Relaxed structures: AgGaSeTe

Hydrostatic pressure was applied to AgGaSeTe. The atoms and the lattice relaxed at each pressure.

AgGaSeTe (Cc), relaxed in HSE06 (our DFT code):
{"group": "Cc", "cell": {"a": 8.775, "b": 8.779, "c": 7.173, "beta": 126.08}, "sites": [["Ag", "4a", 0.0016, 0.1349, 0.9999], ["Ga", "4a", 0.4801, 0.1151, 0.0005], ["Se", "4a", 0.3769, 0.1089, 0.2509], ["Te", "4a", 0.3496, 0.3637, 0.75]]}

AgGaSeTe (Cc), relaxed in r2SCAN (our DFT code):
{"group": "Cc", "cell": {"a": 8.75, "b": 8.756, "c": 7.155, "beta": 126.08}, "sites": [["Ag", "4a", 0.0018, 0.1354, 0.9996], ["Ga", "4a", 0.4799, 0.1152, 0.0008], ["Se", "4a", 0.376, 0.1094, 0.2509], ["Te", "4a", 0.3505, 0.3646, 0.75]]}

AgGaSeTe (Cc), relaxed in optB88-vdW (VASP):
{"group": "Cc", "cell": {"a": 8.796, "b": 8.797, "c": 7.235, "beta": 125.91}, "sites": [["Ag", "4a", 0.0017, 0.1354, 0.9998], ["Ga", "4a", 0.4799, 0.1155, 0.0007], ["Se", "4a", 0.3743, 0.1114, 0.251], ["Te", "4a", 0.3523, 0.3664, 0.7498]]}

AgGaSeTe (Cc), relaxed in PBEsol+D3 (SIESTA) (doubtful: this method may have relaxed the cell to another structure than the given one):
{"group": "Cc", "cell": {"a": 8.568, "b": 8.643, "c": 7.125, "beta": 126.18}, "sites": [["Ag", "4a", 0.4952, 0.3394, 0.5004], ["Ga", "4a", 0.4848, 0.1219, 0.0005], ["Se", "4a", 0.3656, 0.1005, 0.237], ["Te", "4a", 0.3626, 0.3792, 0.7634]]}

AgGaSeTe (Cc), at 1.5 GPa, relaxed in HSE06 (our DFT code):
{"group": "Cc", "cell": {"a": 8.698, "b": 8.701, "c": 7.099, "beta": 126.12}, "sites": [["Ag", "4a", 0.0021, 0.1352, 0.9998], ["Ga", "4a", 0.48, 0.1152, 0.0007], ["Se", "4a", 0.3761, 0.1094, 0.2511], ["Te", "4a", 0.35, 0.3644, 0.7498]]}

AgGaSeTe (Cc), at 1.5 GPa, relaxed in PBEsol (our DFT code):
{"group": "Cc", "cell": {"a": 8.551, "b": 8.55, "c": 7.076, "beta": 125.7}, "sites": [["Ag", "4a", 0.0025, 0.1353, 0.9999], ["Ga", "4a", 0.4794, 0.115, 0.0007], ["Se", "4a", 0.3728, 0.1136, 0.2514], ["Te", "4a", 0.3535, 0.3676, 0.7494]]}

AgGaSeTe (Cc), at 1.5 GPa, relaxed in r2SCAN (our DFT code):
{"group": "Cc", "cell": {"a": 8.681, "b": 8.683, "c": 7.082, "beta": 126.14}, "sites": [["Ag", "4a", 0.0024, 0.1353, 0.9997], ["Ga", "4a", 0.4797, 0.1153, 0.0008], ["Se", "4a", 0.3755, 0.11, 0.2513], ["Te", "4a", 0.3505, 0.365, 0.7495]]}

AgGaSeTe (Cc), at 1.5 GPa, relaxed in PBEsol+D3 (SIESTA) (doubtful: this method may have relaxed the cell to another structure than the given one):
{"group": "Cc", "cell": {"a": 8.474, "b": 8.566, "c": 7.059, "beta": 126.71}, "sites": [["Ag", "4a", 0.4899, 0.3197, 0.5036], ["Ga", "4a", 0.49, 0.1266, 0.0019], ["Se", "4a", 0.3575, 0.0902, 0.2223], ["Te", "4a", 0.3707, 0.3891, 0.7735]]}

AgGaSeTe (Cc), at 3 GPa, relaxed in HSE06 (our DFT code):
{"group": "Cc", "cell": {"a": 8.635, "b": 8.635, "c": 7.031, "beta": 126.18}, "sites": [["Ag", "4a", 0.0027, 0.1351, 0.9997], ["Ga", "4a", 0.4798, 0.1153, 0.0008], ["Se", "4a", 0.3756, 0.11, 0.2514], ["Te", "4a", 0.3501, 0.3648, 0.7493]]}

AgGaSeTe (Cc), at 3 GPa, relaxed in PBEsol (our DFT code):
{"group": "Cc", "cell": {"a": 8.495, "b": 8.493, "c": 7.011, "beta": 125.75}, "sites": [["Ag", "4a", 0.003, 0.1355, 0.9998], ["Ga", "4a", 0.4793, 0.1151, 0.0008], ["Se", "4a", 0.3725, 0.1137, 0.2516], ["Te", "4a", 0.3534, 0.3678, 0.7491]]}

AgGaSeTe (Cc), at 3 GPa, relaxed in r2SCAN (our DFT code):
{"group": "Cc", "cell": {"a": 8.623, "b": 8.622, "c": 7.014, "beta": 126.21}, "sites": [["Ag", "4a", 0.0031, 0.1349, 0.9995], ["Ga", "4a", 0.4795, 0.1154, 0.001], ["Se", "4a", 0.3752, 0.1105, 0.2519], ["Te", "4a", 0.3504, 0.3651, 0.7489]]}

AgGaSeTe (Cc), at 3 GPa, relaxed in PBEsol+D3 (SIESTA) (doubtful: this method may have relaxed the cell to another structure than the given one):
{"group": "Cc", "cell": {"a": 8.438, "b": 8.481, "c": 6.943, "beta": 127.21}, "sites": [["Ag", "4a", 0.2722, 0.4478, 0.5136], ["Ga", "4a", 0.2588, 0.118, 0.0016], ["Se", "4a", 0.1081, 0.3323, 0.7078], ["Te", "4a", 0.154, 0.1486, 0.2783]]}

AgGaSeTe (Cc), at 6 GPa, relaxed in HSE06 (our DFT code):
{"group": "Cc", "cell": {"a": 8.537, "b": 8.532, "c": 6.905, "beta": 126.3}, "sites": [["Ag", "4a", 0.0041, 0.1339, 0.9996], ["Ga", "4a", 0.4793, 0.1154, 0.001], ["Se", "4a", 0.3752, 0.1114, 0.2529], ["Te", "4a", 0.3496, 0.3648, 0.7478]]}

AgGaSeTe (Cc), at 6 GPa, relaxed in PBEsol (our DFT code):
{"group": "Cc", "cell": {"a": 8.407, "b": 8.403, "c": 6.892, "beta": 125.89}, "sites": [["Ag", "4a", 0.0036, 0.1361, 0.9995], ["Ga", "4a", 0.4794, 0.1157, 0.0011], ["Se", "4a", 0.3719, 0.1134, 0.2519], ["Te", "4a", 0.3533, 0.3683, 0.7488]]}

AgGaSeTe (Cc), at 6 GPa, relaxed in r2SCAN (our DFT code):
{"group": "Cc", "cell": {"a": 8.531, "b": 8.531, "c": 6.888, "beta": 126.41}, "sites": [["Ag", "4a", 0.0039, 0.1349, 0.9992], ["Ga", "4a", 0.4793, 0.1159, 0.0013], ["Se", "4a", 0.3747, 0.1109, 0.2527], ["Te", "4a", 0.3503, 0.3657, 0.7481]]}
